Relaxed structures: HgMg2ZnTe4

In HgMg2ZnTe4, every Hg atom was replaced by Cd or Pb. Each began in the structure of HgMg2ZnTe4, and the atoms and the lattice relaxed within its symmetry.

HgMg2ZnTe4 (Pmm2), relaxed in AM05 (VASP):
{"group": "Pmm2", "cell": {"a": 4.515, "b": 9.038, "c": 6.396}, "sites": [["Hg", "1c", 0.5, 0, 0.999], ["Mg", "2g", 0, 0.2587, 0.4997], ["Te", "1a", 0, 0, 0.2637], ["Te", "1b", 0, 0.5, 0.2261], ["Te", "2h", 0.5, 0.2626, 0.7562], ["Zn", "1d", 0.5, 0.5, 0.9994]]}

HgMg2ZnTe4 (Pmm2), relaxed in MS1 (VASP):
{"group": "Pmm2", "cell": {"a": 4.517, "b": 9.034, "c": 6.419}, "sites": [["Hg", "1c", 0.5, 0, 0.9986], ["Mg", "2g", 0, 0.2573, 0.4999], ["Te", "1a", 0, 0, 0.2597], ["Te", "1b", 0, 0.5, 0.2279], ["Te", "2h", 0.5, 0.2613, 0.757], ["Zn", "1d", 0.5, 0.5, 0]]}

HgMg2ZnTe4 (Pmm2), relaxed in LDA (SIESTA):
{"group": "Pmm2", "cell": {"a": 4.486, "b": 8.995, "c": 6.329}, "sites": [["Hg", "1c", 0.5, 0, 0.9985], ["Mg", "2g", 0, 0.2587, 0.4995], ["Te", "1a", 0, 0, 0.2649], ["Te", "1b", 0, 0.5, 0.2274], ["Te", "2h", 0.5, 0.262, 0.7552], ["Zn", "1d", 0.5, 0.5, 0.9997]]}

CdMg2ZnTe4 (Pmm2), relaxed in AM05 (VASP):
{"group": "Pmm2", "cell": {"a": 4.504, "b": 9.036, "c": 6.397}, "sites": [["Cd", "1c", 0.5, 0, 0.9996], ["Mg", "2g", 0, 0.2585, 0.4995], ["Te", "1a", 0, 0, 0.263], ["Te", "1b", 0, 0.5, 0.2261], ["Te", "2h", 0.5, 0.2618, 0.7569], ["Zn", "1d", 0.5, 0.5, 0.9985]]}

CdMg2ZnTe4 (Pmm2), relaxed in MS1 (VASP):
{"group": "Pmm2", "cell": {"a": 4.511, "b": 9.053, "c": 6.438}, "sites": [["Cd", "1c", 0.5, 0, 0.9988], ["Mg", "2g", 0, 0.258, 0.4995], ["Te", "1a", 0, 0, 0.2623], ["Te", "1b", 0, 0.5, 0.2274], ["Te", "2h", 0.5, 0.262, 0.7566], ["Zn", "1d", 0.5, 0.5, 0.9993]]}

CdMg2ZnTe4 (Pmm2), relaxed in LDA (SIESTA):
{"group": "Pmm2", "cell": {"a": 4.471, "b": 8.965, "c": 6.334}, "sites": [["Cd", "1c", 0.5, 0, 0.9995], ["Mg", "2g", 0, 0.2577, 0.4996], ["Te", "1a", 0, 0, 0.2617], ["Te", "1b", 0, 0.5, 0.228], ["Te", "2h", 0.5, 0.2605, 0.7563], ["Zn", "1d", 0.5, 0.5, 0.9991]]}

PbMg2ZnTe4 (Pmm2), relaxed in PBEsol (GPAW):
{"group": "Pmm2", "cell": {"a": 4.48, "b": 9.704, "c": 6.328}, "sites": [["Mg", "2g", 0, 0.2727, 0.4921], ["Pb", "1c", 0.5, 0, 0.9924], ["Te", "1a", 0, 0, 0.3219], ["Te", "1b", 0, 0.5, 0.2172], ["Te", "2h", 0.5, 0.2815, 0.7479], ["Zn", "1d", 0.5, 0.5, 0.9884]]}

PbMg2ZnTe4 (Pmm2), relaxed in r2SCAN (VASP):
{"group": "Pmm2", "cell": {"a": 4.524, "b": 9.731, "c": 6.401}, "sites": [["Mg", "2g", 0, 0.2726, 0.4937], ["Pb", "1c", 0.5, 0, 0.9933], ["Te", "1a", 0, 0, 0.3224], ["Te", "1b", 0, 0.5, 0.2194], ["Te", "2h", 0.5, 0.2824, 0.7442], ["Zn", "1d", 0.5, 0.5, 0.9891]]}

PbMg2ZnTe4 (Pmm2), relaxed in AM05 (VASP):
{"group": "Pmm2", "cell": {"a": 4.518, "b": 9.66, "c": 6.43}, "sites": [["Mg", "2g", 0, 0.273, 0.4939], ["Pb", "1c", 0.5, 0, 0.9955], ["Te", "1a", 0, 0, 0.3199], ["Te", "1b", 0, 0.5, 0.2166], ["Te", "2h", 0.5, 0.2813, 0.7456], ["Zn", "1d", 0.5, 0.5, 0.9889]]}

PbMg2ZnTe4 (Pmm2), relaxed in MS1 (VASP):
{"group": "Pmm2", "cell": {"a": 4.527, "b": 9.661, "c": 6.476}, "sites": [["Mg", "2g", 0, 0.2719, 0.4948], ["Pb", "1c", 0.5, 0, 0.9941], ["Te", "1a", 0, 0, 0.3165], ["Te", "1b", 0, 0.5, 0.2183], ["Te", "2h", 0.5, 0.2819, 0.7456], ["Zn", "1d", 0.5, 0.5, 0.9903]]}

PbMg2ZnTe4 (Pmm2), relaxed in LDA (SIESTA):
{"group": "Pmm2", "cell": {"a": 4.477, "b": 9.759, "c": 6.243}, "sites": [["Mg", "2g", 0, 0.2728, 0.4909], ["Pb", "1c", 0.5, 0, 0.9918], ["Te", "1a", 0, 0, 0.3248], ["Te", "1b", 0, 0.5, 0.2187], ["Te", "2h", 0.5, 0.2796, 0.7483], ["Zn", "1d", 0.5, 0.5, 0.9864]]}

PbMg2ZnTe4 (Pmm2), held on the lattice of HgMg2ZnTe4, relaxed in HSE06 (VASP):
{"group": "Pmm2", "cell": {"a": 4.527, "b": 9.061, "c": 6.407}, "sites": [["Mg", "2g", 0, 0.2747, 0.4984], ["Pb", "1c", 0.5, 0, 0.005], ["Te", "1a", 0, 0, 0.3218], ["Te", "1b", 0, 0.5, 0.212], ["Te", "2h", 0.5, 0.2796, 0.7349], ["Zn", "1d", 0.5, 0.5, 0.9946]]}

PbMg2ZnTe4 (Pmm2), held on the lattice of HgMg2ZnTe4, relaxed in PBEsol (GPAW):
{"group": "Pmm2", "cell": {"a": 4.489, "b": 8.994, "c": 6.366}, "sites": [["Mg", "2g", 0, 0.2767, 0.4974], ["Pb", "1c", 0.5, 0, 0.0062], ["Te", "1a", 0, 0, 0.3232], ["Te", "1b", 0, 0.5, 0.2064], ["Te", "2h", 0.5, 0.2794, 0.7377], ["Zn", "1d", 0.5, 0.5, 0.9938]]}

PbMg2ZnTe4 (Pmm2), held on the lattice of HgMg2ZnTe4, relaxed in r2SCAN (VASP):
{"group": "Pmm2", "cell": {"a": 4.522, "b": 9.065, "c": 6.398}, "sites": [["Mg", "2g", 0, 0.2747, 0.498], ["Pb", "1c", 0.5, 0, 0.0036], ["Te", "1a", 0, 0, 0.3226], ["Te", "1b", 0, 0.5, 0.2111], ["Te", "2h", 0.5, 0.2808, 0.7356], ["Zn", "1d", 0.5, 0.5, 0.9954]]}

PbMg2ZnTe4 (Pmm2), held on the lattice of HgMg2ZnTe4, relaxed in AM05 (VASP):
{"group": "Pmm2", "cell": {"a": 4.515, "b": 9.038, "c": 6.396}, "sites": [["Mg", "2g", 0, 0.2761, 0.4979], ["Pb", "1c", 0.5, 0, 0.0058], ["Te", "1a", 0, 0, 0.3223], ["Te", "1b", 0, 0.5, 0.2078], ["Te", "2h", 0.5, 0.2797, 0.7373], ["Zn", "1d", 0.5, 0.5, 0.9937]]}

PbMg2ZnTe4 (Pmm2), held on the lattice of HgMg2ZnTe4, relaxed in MS1 (VASP):
{"group": "Pmm2", "cell": {"a": 4.516, "b": 9.033, "c": 6.421}, "sites": [["Mg", "2g", 0, 0.2743, 0.4985], ["Pb", "1c", 0.5, 0, 0.0033], ["Te", "1a", 0, 0, 0.3178], ["Te", "1b", 0, 0.5, 0.2103], ["Te", "2h", 0.5, 0.2805, 0.738], ["Zn", "1d", 0.5, 0.5, 0.9958]]}

PbMg2ZnTe4 (Pmm2), held on the lattice of HgMg2ZnTe4, relaxed in LDA (SIESTA):
{"group": "Pmm2", "cell": {"a": 4.486, "b": 8.995, "c": 6.329}, "sites": [["Mg", "2g", 0, 0.2769, 0.4971], ["Pb", "1c", 0.5, 0, 0.0077], ["Te", "1a", 0, 0, 0.3249], ["Te", "1b", 0, 0.5, 0.2072], ["Te", "2h", 0.5, 0.2777, 0.7367], ["Zn", "1d", 0.5, 0.5, 0.9925]]}
